Relaxed structures: Pr2CuO4

Shear strain was applied to Pr2CuO4 between [100] and [001]. The strain is the decrease of the right angle between them, in hundredths of a radian. Only the atoms relaxed in the strained cells.

Pr2CuO4 (I4/mmm), +1.2% shear strain between [100] and [001], spin-polarized, relaxed in PBEsol (VASP):
{"group": "C2/m", "cell": {"a": 12.301, "b": 3.91, "c": 3.91, "beta": 107.84}, "sites": [["Cu", "2a", 0, 0, 0], ["O", "2b", 0, 0.5, 0], ["O", "2c", 0, 0, 0.5], ["O", "4i", 0.25, 0, 0.7505], ["Pr", "4i", 0.1449, 0.5, 0.647]]}

Pr2CuO4 (I4/mmm), +2.4% shear strain between [100] and [001], spin-polarized, relaxed in PBEsol (VASP):
{"group": "C2/m", "cell": {"a": 12.257, "b": 3.91, "c": 3.91, "beta": 107.22}, "sites": [["Cu", "2a", 0, 0, 0], ["O", "2b", 0, 0.5, 0], ["O", "2c", 0, 0, 0.5], ["O", "4i", 0.25, 0, 0.751], ["Pr", "4i", 0.145, 0.5, 0.6491]]}

Pr2CuO4 (I4/mmm), +3.6% shear strain between [100] and [001], spin-polarized, relaxed in PBEsol (VASP):
{"group": "C2/m", "cell": {"a": 12.214, "b": 3.91, "c": 3.911, "beta": 106.6}, "sites": [["Cu", "2a", 0, 0, 0], ["O", "2b", 0, 0.5, 0], ["O", "2c", 0, 0, 0.5], ["O", "4i", 0.25, 0, 0.7515], ["Pr", "4i", 0.145, 0.5, 0.651]]}
